Relaxed structures: LaSb

Films of LaSb with (001) faces were cut to different thicknesses. Each has the bulk's composition, and bare surfaces. The in-plane lattice was held at the bulk's, and all atoms relaxed.

The (001) surface of LaSb (Fm-3m), 9.7 Å film, relaxed in PBEsol (VASP):
6
Lattice="4.5624 0 0 0 4.5624 0 0 0 19.4513" pbc="T T F"
Sb 0 0 6.48
La 2.281 2.281 6.588
La 0 0 9.726
Sb 2.281 2.281 9.726
La 2.281 2.281 12.864
Sb 0 0 12.971

The (001) surface of LaSb (Fm-3m), 12.9 Å film, relaxed in PBEsol (VASP):
8
Lattice="4.5624 0 0 0 4.5624 0 0 0 22.6769" pbc="T T F"
Sb 0 0 6.464
La 2.281 2.281 6.593
La 0 0 9.714
Sb 2.281 2.281 9.742
Sb 0 0 12.935
La 2.281 2.281 12.963
La 0 0 16.084
Sb 2.281 2.281 16.213

The (001) surface of LaSb (Fm-3m), 16.1 Å film, relaxed in PBEsol (VASP):
10
Lattice="4.5624 0 0 0 4.5624 0 0 0 25.9025" pbc="T T F"
Sb 0 0 6.464
La 2.281 2.281 6.592
La 0 0 9.723
Sb 2.281 2.281 9.732
Sb 0 0 12.951
La 2.281 2.281 12.951
La 0 0 16.18
Sb 2.281 2.281 16.171
La 2.281 2.281 19.31
Sb 0 0 19.439

The (001) surface of LaSb (Fm-3m), 19.4 Å film, relaxed in PBEsol (VASP):
12
Lattice="4.5624 0 0 0 4.5624 0 0 0 29.1281" pbc="T T F"
Sb 0 0 6.459
La 2.281 2.281 6.594
La 0 0 9.723
Sb 2.281 2.281 9.734
Sb 0 0 12.941
La 2.281 2.281 12.958
La 0 0 16.17
Sb 2.281 2.281 16.187
Sb 0 0 19.394
La 2.281 2.281 19.405
La 0 0 22.534
Sb 2.281 2.281 22.669
